Relaxed structures: TiWSi4

Films of TiWSi4 with (010) faces were cut to different thicknesses. Each has the bulk's composition, and bare surfaces. Indices refer to the conventional cell of the ordered crystal (Amm2). The in-plane lattice was held at the bulk's, and all atoms relaxed.

TiWSi4 (Amm2), relaxed in PBEsol (VASP):
{"group": "Amm2", "cell": {"a": 3.874, "b": 3.346, "c": 12.76}, "sites": [["Si", "2a", 0, 0, 0.2408], ["Si", "2a", 0, 0, 0.5632], ["Si", "2b", 0.5, 0, 0.4391], ["Si", "2b", 0.5, 0, 0.7557], ["Ti", "2a", 0, 0, 0.8992], ["W", "2b", 0.5, 0, 0.102]]}

The (010) surface of TiWSi4 (Amm2), 5.0 Å film, relaxed in PBEsol (VASP):
18
Lattice="12.7611 0 0 0 3.8733 0 0 0 16.3464" pbc="T T F"
Si 11.954 0 6.286
Si 0.734 1.937 6.355
Si 3.348 0 6.514
Ti 7.632 0 6.521
Si 9.51 1.937 6.489
W 5.088 1.937 6.752
Ti 1.223 0 8.173
Si 5.668 0 8.173
Si 9.638 0 8.173
Si 3.017 1.937 8.173
Si 7.32 1.937 8.173
W 11.454 1.937 8.173
W 5.088 1.937 9.595
Si 3.348 0 9.832
Ti 7.632 0 9.826
Si 9.51 1.937 9.857
Si 0.734 1.937 9.991
Si 11.954 0 10.061

The (010) surface of TiWSi4 (Amm2), 6.7 Å film, relaxed in PBEsol (VASP):
24
Lattice="12.7611 0 0 0 3.8733 0 0 0 18.0195" pbc="T T F"
Si 11.855 0 6.226
Si 0.591 1.937 6.288
Si 3.445 0 6.482
Si 9.511 1.937 6.54
Ti 7.662 0 6.574
W 5.151 1.937 6.756
Ti 1.246 0 8.072
Si 3.084 1.937 8.089
Si 5.642 0 8.218
Si 9.642 0 8.173
Si 7.276 1.937 8.205
W 11.461 1.937 8.247
Si 3.262 0 9.846
Si 12.023 0 9.801
Si 0.895 1.937 9.815
W 5.08 1.937 9.772
Ti 7.627 0 9.948
Si 9.464 1.937 9.93
W 11.532 1.937 11.264
Ti 1.282 0 11.446
Si 9.826 0 11.537
Si 3.131 1.937 11.479
Si 6.972 1.937 11.732
Si 5.474 0 11.793

The (010) surface of TiWSi4 (Amm2), 8.4 Å film, relaxed in PBEsol (VASP):
30
Lattice="12.7611 0 0 0 3.8733 0 0 0 19.6927" pbc="T T F"
Si 11.93 0 6.257
Si 0.663 1.937 6.341
Si 3.393 0 6.478
Ti 7.657 0 6.519
Si 9.516 1.937 6.489
W 5.104 1.937 6.7
Ti 1.266 0 8.137
Si 9.652 0 8.117
Si 3.102 1.937 8.122
Si 7.248 1.937 8.11
Si 5.614 0 8.183
W 11.45 1.937 8.259
Si 3.244 0 9.846
Ti 7.627 0 9.846
Si 11.97 0 9.846
Si 0.835 1.937 9.846
W 5.092 1.937 9.846
Si 9.464 1.937 9.846
W 11.45 1.937 11.434
Si 5.614 0 11.51
Ti 1.266 0 11.556
Si 9.652 0 11.576
Si 3.102 1.937 11.571
Si 7.248 1.937 11.583
W 5.104 1.937 12.993
Si 3.393 0 13.215
Ti 7.657 0 13.174
Si 9.516 1.937 13.204
Si 11.93 0 13.436
Si 0.663 1.937 13.352

The (010) surface of TiWSi4 (Amm2), 10.0 Å film, relaxed in PBEsol (VASP):
36
Lattice="12.7611 0 0 0 3.8733 0 0 0 21.3659" pbc="T T F"
Si 11.931 0 6.241
Si 0.656 1.937 6.314
Si 3.425 0 6.49
Ti 7.654 0 6.549
Si 9.495 1.937 6.511
W 5.125 1.937 6.746
Ti 1.263 0 8.112
Si 9.66 0 8.116
Si 3.085 1.937 8.104
Si 7.249 1.937 8.142
Si 5.612 0 8.227
W 11.444 1.937 8.237
Si 3.262 0 9.823
Si 11.968 0 9.818
Si 0.805 1.937 9.788
Ti 7.654 0 9.878
W 5.079 1.937 9.883
Si 9.483 1.937 9.855
Ti 1.273 0 11.488
Si 5.588 0 11.548
Si 9.643 0 11.543
Si 3.103 1.937 11.511
W 11.46 1.937 11.483
Si 7.185 1.937 11.578
Si 11.993 0 13.139
W 5.063 1.937 13.129
Si 3.279 0 13.25
Si 0.869 1.937 13.223
Ti 7.644 0 13.254
Si 9.466 1.937 13.262
W 11.505 1.937 14.62
Ti 1.274 0 14.817
Si 9.806 0 14.876
Si 3.115 1.937 14.855
Si 5.55 0 15.125
Si 7.036 1.937 15.052
